Relaxed structures: Tl3AsSe2S

Hydrostatic pressure was applied to Tl3AsSe2S. The atoms and the lattice relaxed at each pressure.

Tl3AsSe2S (Cm), relaxed in PBEsol (VASP):
{"group": "Cm", "cell": {"a": 7.267, "b": 9.627, "c": 6.091, "beta": 117.11}, "sites": [["As", "2a", 0.3095, 0, 0.2903], ["S", "2a", 0.282, 0, 0.9069], ["Se", "4b", 0.089, 0.192, 0.2789], ["Tl", "2a", 0.3532, 0.5, 0.4758], ["Tl", "4b", 0.1442, 0.3073, 0.8401]]}

Tl3AsSe2S (Cm), at 2 GPa, relaxed in PBEsol (VASP):
{"group": "Cm", "cell": {"a": 7.104, "b": 9.413, "c": 5.959, "beta": 117.0}, "sites": [["As", "2a", 0.1841, 0.5, 0.704], ["S", "2a", 0.2087, 0.5, 0.0933], ["Se", "4b", 0.4137, 0.306, 0.7212], ["Tl", "2a", 0.1477, 0, 0.516], ["Tl", "4b", 0.3606, 0.1891, 0.1667]]}

Tl3AsSe2S (Cm), at 4 GPa, relaxed in PBEsol (VASP):
{"group": "Cm", "cell": {"a": 7.006, "b": 9.245, "c": 5.871, "beta": 116.97}, "sites": [["As", "2a", 0.1806, 0.5, 0.7011], ["S", "2a", 0.2056, 0.5, 0.0953], ["Se", "4b", 0.4153, 0.3041, 0.7208], ["Tl", "2a", 0.1487, 0, 0.5121], ["Tl", "4b", 0.3617, 0.1875, 0.1694]]}

Tl3AsSe2S (Cm), at 8 GPa, relaxed in PBEsol (VASP):
{"group": "Cm", "cell": {"a": 6.871, "b": 9.003, "c": 5.742, "beta": 117.05}, "sites": [["As", "2a", 0.1757, 0.5, 0.6974], ["S", "2a", 0.2037, 0.5, 0.1001], ["Se", "4b", 0.4172, 0.3015, 0.7196], ["Tl", "2a", 0.1504, 0, 0.5088], ["Tl", "4b", 0.3624, 0.1859, 0.1717]]}
